Trigonal IrCo from first principles

The starting structure is that of Co (Fm-3m), with 1/2 of the Co replaced by Ir in one ordered arrangement.

Method
Structure relaxed by PBEsol in our DFT code. Also run on that structure: r2SCAN (VASP). Relaxed separately: the machine-learned potential SevenNet-l3i5.

Computing times, on virtual CPUs of a shared AMD EPYC server
Method | k-points | One run
PBEsol (our DFT code) | 16×16×16 | 3.3 min on 6 CPUs
r2SCAN (VASP) | 16×16×16 | not given
v2-sregTM (VASP) | 16×16×16 | not given
SevenNet-l3i5 | n/a | under 1 s on 1 CPU
PBEsol+DMFT (w2dynamics) | 14×14×14 | not given
One run is the wall time to compute the 8-atom cell from scratch, at fixed geometry with those k-points, plus any analysis of its bands, orbitals and charges, which differs between methods. DMFT's k-points and times are for primitive cells, which can have fewer atoms, and one run covers its bands and all the iterations of its loop.

The density of states is a broadened average over interpolated bands, and can be 20% or more from the value at the Fermi level itself. Bulk IrCo was computed with parallel spins. At its relaxed geometry under PBEsol, the lower of two antiparallel starts ends about 15 meV per magnetic atom lower, so the moment, gap and stability given are not the ground state's. The k-mesh alone can make changes of about 3% in the density of states, so its trend here is hardly resolved.

Structure
The crystal is trigonal (R3m). Its primitive cell in POSCAR format:
IrCo
1.0
-2.6354 0 0
1.3177 -2.2823 0
1.3177 0.7608 16.6013
Co Ir
4 4
Direct
0.0023 0.0012 0.0035
0.7447 0.3723 0.117
0.0015 0.5008 0.5023
0.5014 0.2507 0.7521
0.4949 0.7475 0.2424
0.2526 0.1263 0.3789
0.7516 0.8758 0.6274
0.2509 0.6255 0.8764

Properties
Property | Method and value
Formation energy (eV/atom) | PBEsol gives 0.066, SevenNet-l3i5 gives 0.041
Bulk modulus (GPa) | SevenNet-l3i5 gives 286
Density of states within 0.4 eV of E_F (states/eV per atom) | PBEsol gives 1.25, r2SCAN gives 1.05

Experiment
A sample of this composition has been made, with a cell that fits Fm-3m (Filatov et al., 2008).

Stability
At 0 K, SevenNet-l3i5 finds no imaginary vibration at the zone centre. In PBEsol it is unstable against its elements.